Relaxed structures: InGaO2

The amount of Cd in a sheet of InGaO2 was varied, by putting it in place of one In atom in cells of 36 and 16 atoms. In each cell the atoms and the in-plane lattice relaxed.

Cd substituting for In in a sheet of InGaO2, 11.1% Cd, spin-polarized, relaxed in PBE (VASP):
36
Lattice="9.8373 0 0 -4.9187 8.5194 0 0 0 17.1958" pbc="T T F"
Ga 0 0 6.069
O 0 1.885 6.407
O -3.287 7.577 6.407
O 3.287 7.577 6.407
O 3.283 1.896 6.461
O 6.554 1.896 6.461
O -1.658 4.722 6.479
O 1.658 4.722 6.479
O 4.919 4.728 6.461
O 0 7.594 6.479
Ga 3.279 0.013 7.121
Ga 6.559 0.013 7.121
Ga 1.651 2.833 7.121
Ga 4.919 2.84 7.128
Ga 8.187 2.833 7.121
Ga 0 5.68 7.134
Ga 3.291 5.673 7.121
Ga 6.547 5.673 7.121
In -1.61 2.79 9.807
In 1.61 2.79 9.807
In 4.919 2.84 9.841
In -3.307 5.731 9.807
In 0 5.68 9.814
In 3.307 5.731 9.807
In -1.698 8.518 9.807
In 1.698 8.518 9.807
O -1.664 4.719 10.642
O 1.664 4.719 10.642
O 0 7.602 10.642
O 3.269 1.888 10.729
O 6.568 1.888 10.729
O 4.919 4.744 10.729
O 0 2.028 10.879
O -3.162 7.505 10.879
O 3.162 7.505 10.879
Cd 0 0 11.504

Cd substituting for In in a sheet of InGaO2, 25% Cd, spin-polarized, relaxed in PBE (VASP):
16
Lattice="6.5831 0 0 -3.2916 5.7011 0 0 0 17.1958" pbc="T T F"
Ga 0 0 6.079
O 0 1.887 6.401
O 3.292 1.9 6.427
O -1.658 4.758 6.401
O 1.658 4.758 6.401
Ga 3.292 0.015 7.106
Ga 1.659 2.843 7.106
Ga 4.925 2.843 7.106
In 3.292 0.004 9.808
In 1.649 2.849 9.808
In 4.934 2.849 9.808
O 3.292 1.9 10.731
O 0 2.011 10.754
O -1.55 4.696 10.754
O 1.55 4.696 10.754
Cd 0 0 11.379
